Relaxed structures: In2Ge2O7

In In2Ge2O7, one In atom in 8 was replaced by Si, Zr or Hg. All runs used one cell of 44 atoms, in which the atoms and the lattice relaxed.

Si substituting for In in In2Ge2O7 (Fd-3m), 1 in 8, relaxed in r2SCAN:
44
Lattice="0.0162 -4.8347 -4.8748 -0.0087 -4.8866 4.9269 -9.7065 0.0077 0.0248" pbc="T T T"
In -5.9 -5.925 -3.439
O -9.645 -4.894 -2.956
O -7.268 -4.424 -2.405
O -4.382 -7.263 -2.26
O -2.302 -5.361 -2.29
O -5.441 -2.328 -2.186
O -4.899 -4.856 -1.784
In -1.232 -3.658 -1.367
In -8.492 -6.056 -1.252
In -3.756 -1.337 -1.26
Ge -3.612 -5.948 -1.162
Ge -8.532 -1.286 -1.215
Ge -6.139 -3.653 -1.096
O -2.381 -7.271 -0.502
O -7.554 -2.641 -0.434
O -0.273 -1.876 -0.211
O -9.535 -7.748 -0.103
O -0.026 -4.861 -0.032
O -7.638 -0.127 0.018
O -6.807 -5 0.058
O -2.878 -4.765 0.077
O -4.502 -9.407 0.215
O -1.985 -9.412 0.23
O -5.044 -2.832 0.215
O -4.538 -6.886 0.301
O -7.09 -7.45 0.532
O -2.622 -2.271 0.467
Si -3.297 -8.212 0.618
Ge -8.443 -8.557 1.229
Ge -1.279 -1.192 1.199
Ge -6.042 -6.162 1.346
In -1.223 -5.978 1.322
In -8.435 -3.735 1.267
Ge -3.694 -3.601 1.318
O -2.652 -7.535 2.078
O -4.891 -4.854 2.1
O -0.456 -2.512 2.294
O -9.312 -7.314 2.38
O -7.339 -5.39 2.479
O -2.438 -4.444 2.527
O -7.236 -2.462 2.486
O -9.699 -4.893 2.923
Ge -1.12 -3.65 3.618
In -6.095 -3.758 3.739

Si substituting for In in In2Ge2O7 (Fd-3m), 1 in 8, relaxed in PBEsol:
44
Lattice="0.0201 -4.847 -4.8835 -0.0096 -4.898 4.9347 -9.7382 0.0107 0.0296" pbc="T T T"
In -5.92 -5.942 -3.441
O -9.666 -4.916 -2.947
O -7.284 -4.438 -2.408
O -4.395 -7.28 -2.256
O -2.309 -5.358 -2.297
O -5.442 -2.326 -2.178
O -4.91 -4.862 -1.794
In -1.223 -3.669 -1.374
In -3.768 -1.315 -1.26
In -8.509 -6.07 -1.248
Ge -3.62 -5.957 -1.159
Ge -8.563 -1.293 -1.216
Ge -6.158 -3.66 -1.091
O -2.378 -7.278 -0.492
O -7.587 -2.653 -0.425
O -0.29 -1.889 -0.227
O -9.554 -7.758 -0.11
O -0.023 -4.877 -0.037
O -7.656 -0.133 0.021
O -6.836 -5.015 0.059
O -2.868 -4.764 0.079
O -4.51 -9.43 0.211
O -1.984 -9.421 0.245
O -5.068 -2.828 0.224
O -4.538 -6.898 0.316
O -2.646 -2.259 0.445
O -7.103 -7.472 0.526
Si -3.304 -8.224 0.633
Ge -8.466 -8.581 1.229
Ge -1.287 -1.197 1.199
In -1.225 -5.993 1.317
In -8.467 -3.747 1.276
Ge -3.71 -3.604 1.321
Ge -6.06 -6.178 1.351
O -2.653 -7.534 2.104
O -4.911 -4.861 2.114
O -0.467 -2.532 2.282
O -9.356 -7.335 2.38
O -7.365 -5.4 2.484
O -7.262 -2.471 2.493
O -2.46 -4.483 2.551
O -9.731 -4.905 2.918
Ge -1.125 -3.662 3.625
In -6.121 -3.774 3.747

Si substituting for In in In2Ge2O7 (Fd-3m), 1 in 8, relaxed in r2SCAN+rVV10:
44
Lattice="0.0148 -4.8235 -4.8627 -0.0095 -4.8736 4.913 -9.6833 0.0055 0.0241" pbc="T T T"
In -5.889 -5.91 -3.44
O -9.621 -4.887 -2.945
O -7.249 -4.412 -2.402
O -4.374 -7.249 -2.254
O -2.299 -5.35 -2.286
O -5.428 -2.322 -2.185
O -4.884 -4.841 -1.787
In -1.235 -3.648 -1.355
In -3.742 -1.33 -1.261
In -8.466 -6.04 -1.243
Ge -3.607 -5.936 -1.16
Ge -8.51 -1.284 -1.213
Ge -6.122 -3.644 -1.096
O -2.378 -7.254 -0.499
O -7.532 -2.633 -0.432
O -0.267 -1.875 -0.206
O -9.519 -7.728 -0.1
O -0.027 -4.849 -0.032
O -7.617 -0.128 0.017
O -6.791 -4.988 0.051
O -2.87 -4.756 0.076
O -4.498 -9.39 0.215
O -1.983 -9.393 0.23
O -5.03 -2.823 0.212
O -4.532 -6.87 0.298
O -7.079 -7.429 0.522
O -2.612 -2.27 0.462
Si -3.295 -8.196 0.62
Ge -8.425 -8.538 1.225
Ge -1.275 -1.191 1.198
Ge -6.03 -6.146 1.337
In -1.217 -5.974 1.316
In -8.424 -3.718 1.262
Ge -3.685 -3.593 1.313
O -2.651 -7.519 2.078
O -4.882 -4.841 2.09
O -0.457 -2.51 2.288
O -9.291 -7.298 2.374
O -7.324 -5.374 2.466
O -2.437 -4.44 2.524
O -7.218 -2.453 2.475
O -9.677 -4.884 2.917
Ge -1.121 -3.643 3.611
In -6.08 -3.749 3.723

Si substituting for In in In2Ge2O7 (Fd-3m), 1 in 8, relaxed in HSE06:
44
Lattice="0.0244 -4.829 -4.8688 -0.0067 -4.8775 4.9176 -9.6918 0.0179 0.031" pbc="T T T"
In -5.875 -5.913 -3.41
O -9.615 -4.89 -2.959
O -7.246 -4.42 -2.401
O -2.281 -5.342 -2.28
O -4.362 -7.243 -2.239
O -5.426 -2.311 -2.158
O -4.884 -4.841 -1.769
In -1.195 -3.657 -1.398
In -8.475 -6.043 -1.258
Ge -8.528 -1.287 -1.217
In -3.752 -1.319 -1.248
Ge -3.592 -5.924 -1.149
Ge -6.132 -3.645 -1.083
O -2.351 -7.24 -0.495
O -7.566 -2.652 -0.439
O -0.304 -1.873 -0.24
O -9.478 -7.741 -0.129
O -0.02 -4.862 -0.043
O -7.629 -0.134 0.016
O -6.792 -5.001 0.059
O -2.866 -4.734 0.085
O -4.475 -9.375 0.211
O -1.962 -9.376 0.235
O -5.059 -2.824 0.239
O -4.502 -6.858 0.318
O -7.044 -7.454 0.544
O -2.654 -2.232 0.473
Si -3.273 -8.181 0.617
Ge -8.413 -8.544 1.217
Ge -1.285 -1.191 1.191
In -1.236 -5.937 1.318
In -8.411 -3.74 1.27
Ge -3.697 -3.58 1.325
Ge -6.023 -6.151 1.353
O -2.629 -7.504 2.079
O -4.887 -4.837 2.108
O -0.466 -2.515 2.271
O -9.298 -7.301 2.359
O -7.331 -5.387 2.473
O -2.445 -4.432 2.538
O -7.226 -2.46 2.49
O -9.691 -4.881 2.909
Ge -1.113 -3.639 3.61
In -6.09 -3.755 3.742

Zr substituting for In in In2Ge2O7 (Fd-3m), 1 in 8, relaxed in r2SCAN:
{"group": "P2/m", "cell": {"a": 6.965, "b": 6.856, "c": 9.775, "beta": 91.15}, "sites": [["Ge", "1a", 0, 0, 0], ["Ge", "1d", 0.5, 0, 0], ["Ge", "1f", 0, 0.5, 0.5], ["Ge", "1h", 0.5, 0.5, 0.5], ["Ge", "4o", 0.2526, 0.2502, 0.2501], ["In", "1b", 0, 0.5, 0], ["In", "1c", 0, 0, 0.5], ["In", "1e", 0.5, 0.5, 0], ["In", "4o", 0.2406, 0.2493, 0.7536], ["O", "2m", 0.2479, 0, 0.9213], ["O", "2m", 0.2561, 0, 0.6236], ["O", "2m", 0.2647, 0, 0.3306], ["O", "2n", 0.2459, 0.5, 0.8787], ["O", "2n", 0.2515, 0.5, 0.177], ["O", "2n", 0.2516, 0.5, 0.582], ["O", "4o", 0.047, 0.2929, 0.375], ["O", "4o", 0.0514, 0.202, 0.1248], ["O", "4o", 0.4469, 0.2895, 0.3828], ["O", "4o", 0.456, 0.2047, 0.1267], ["Zr", "1g", 0.5, 0, 0.5]]}

Zr substituting for In in In2Ge2O7 (Fd-3m), 1 in 8, relaxed in PBEsol:
{"group": "P2/m", "cell": {"a": 6.988, "b": 6.862, "c": 9.799, "beta": 91.32}, "sites": [["Ge", "1a", 0, 0, 0], ["Ge", "1d", 0.5, 0, 0], ["Ge", "1f", 0, 0.5, 0.5], ["Ge", "1h", 0.5, 0.5, 0.5], ["Ge", "4o", 0.253, 0.25, 0.2502], ["In", "1b", 0, 0.5, 0], ["In", "1c", 0, 0, 0.5], ["In", "1e", 0.5, 0.5, 0], ["In", "4o", 0.2401, 0.2491, 0.7537], ["O", "2m", 0.2477, 0, 0.9204], ["O", "2m", 0.2572, 0, 0.6231], ["O", "2m", 0.2674, 0, 0.3312], ["O", "2n", 0.2454, 0.5, 0.879], ["O", "2n", 0.2513, 0.5, 0.1764], ["O", "2n", 0.252, 0.5, 0.584], ["O", "4o", 0.0462, 0.291, 0.3751], ["O", "4o", 0.0508, 0.203, 0.1247], ["O", "4o", 0.4464, 0.2877, 0.3841], ["O", "4o", 0.4578, 0.2062, 0.127], ["Zr", "1g", 0.5, 0, 0.5]]}

Zr substituting for In in In2Ge2O7 (Fd-3m), 1 in 8, relaxed in r2SCAN+rVV10:
{"group": "P2/m", "cell": {"a": 6.944, "b": 6.844, "c": 9.748, "beta": 91.06}, "sites": [["Ge", "1a", 0, 0, 0], ["Ge", "1d", 0.5, 0, 0], ["Ge", "1f", 0, 0.5, 0.5], ["Ge", "1h", 0.5, 0.5, 0.5], ["Ge", "4o", 0.2524, 0.2502, 0.2501], ["In", "1b", 0, 0.5, 0], ["In", "1c", 0, 0, 0.5], ["In", "1e", 0.5, 0.5, 0], ["In", "4o", 0.2414, 0.2494, 0.7534], ["O", "2m", 0.248, 0, 0.9213], ["O", "2m", 0.2557, 0, 0.6238], ["O", "2m", 0.2637, 0, 0.331], ["O", "2n", 0.2463, 0.5, 0.8784], ["O", "2n", 0.2517, 0.5, 0.5819], ["O", "2n", 0.2519, 0.5, 0.1765], ["O", "4o", 0.047, 0.2934, 0.375], ["O", "4o", 0.051, 0.2022, 0.1248], ["O", "4o", 0.4476, 0.2895, 0.3824], ["O", "4o", 0.4561, 0.2045, 0.1267], ["Zr", "1g", 0.5, 0, 0.5]]}

Hg substituting for In in In2Ge2O7 (Fd-3m), 1 in 8, spin-polarized, relaxed in r2SCAN:
{"group": "P2/m", "cell": {"a": 6.888, "b": 6.925, "c": 9.781, "beta": 90.6}, "sites": [["Ge", "1b", 0, 0.5, 0], ["Ge", "1c", 0, 0, 0.5], ["Ge", "1e", 0.5, 0.5, 0], ["Ge", "1g", 0.5, 0, 0.5], ["Ge", "4o", 0.2476, 0.2514, 0.2523], ["Hg", "1d", 0.5, 0, 0], ["In", "1a", 0, 0, 0], ["In", "1f", 0, 0.5, 0.5], ["In", "1h", 0.5, 0.5, 0.5], ["In", "4o", 0.251, 0.2497, 0.7493], ["O", "2m", 0.2352, 0, 0.8677], ["O", "2m", 0.2393, 0, 0.1778], ["O", "2m", 0.251, 0, 0.5757], ["O", "2n", 0.2477, 0.5, 0.3329], ["O", "2n", 0.2498, 0.5, 0.9218], ["O", "2n", 0.2517, 0.5, 0.6259], ["O", "4o", 0.0432, 0.2045, 0.3753], ["O", "4o", 0.0488, 0.2993, 0.1248], ["O", "4o", 0.4528, 0.2033, 0.3755], ["O", "4o", 0.4535, 0.3054, 0.1306]]}

Hg substituting for In in In2Ge2O7 (Fd-3m), 1 in 8, spin-polarized, relaxed in PBEsol:
{"group": "P2/m", "cell": {"a": 6.902, "b": 6.94, "c": 9.799, "beta": 90.59}, "sites": [["Ge", "1b", 0, 0.5, 0], ["Ge", "1c", 0, 0, 0.5], ["Ge", "1e", 0.5, 0.5, 0], ["Ge", "1g", 0.5, 0, 0.5], ["Ge", "4o", 0.2478, 0.2513, 0.2521], ["Hg", "1d", 0.5, 0, 0], ["In", "1a", 0, 0, 0], ["In", "1f", 0, 0.5, 0.5], ["In", "1h", 0.5, 0.5, 0.5], ["In", "4o", 0.2513, 0.2497, 0.7495], ["O", "2m", 0.2367, 0, 0.8685], ["O", "2m", 0.2389, 0, 0.1767], ["O", "2m", 0.251, 0, 0.577], ["O", "2n", 0.2477, 0.5, 0.3337], ["O", "2n", 0.2497, 0.5, 0.9209], ["O", "2n", 0.2517, 0.5, 0.626], ["O", "4o", 0.0424, 0.2055, 0.3753], ["O", "4o", 0.0474, 0.2982, 0.1249], ["O", "4o", 0.4537, 0.2042, 0.3756], ["O", "4o", 0.4547, 0.304, 0.1306]]}

Hg substituting for In in In2Ge2O7 (Fd-3m), 1 in 8, spin-polarized, relaxed in r2SCAN+rVV10:
{"group": "P2/m", "cell": {"a": 6.872, "b": 6.907, "c": 9.757, "beta": 90.59}, "sites": [["Ge", "1b", 0, 0.5, 0], ["Ge", "1c", 0, 0, 0.5], ["Ge", "1e", 0.5, 0.5, 0], ["Ge", "1g", 0.5, 0, 0.5], ["Ge", "4o", 0.2476, 0.2513, 0.2522], ["Hg", "1d", 0.5, 0, 0], ["In", "1a", 0, 0, 0], ["In", "1f", 0, 0.5, 0.5], ["In", "1h", 0.5, 0.5, 0.5], ["In", "4o", 0.2511, 0.2498, 0.7494], ["O", "2m", 0.2355, 0, 0.8678], ["O", "2m", 0.2393, 0, 0.1777], ["O", "2m", 0.251, 0, 0.5759], ["O", "2n", 0.2477, 0.5, 0.3329], ["O", "2n", 0.2498, 0.5, 0.9216], ["O", "2n", 0.2517, 0.5, 0.6259], ["O", "4o", 0.0432, 0.2047, 0.3753], ["O", "4o", 0.0485, 0.299, 0.1248], ["O", "4o", 0.453, 0.2034, 0.3755], ["O", "4o", 0.4535, 0.3051, 0.1305]]}
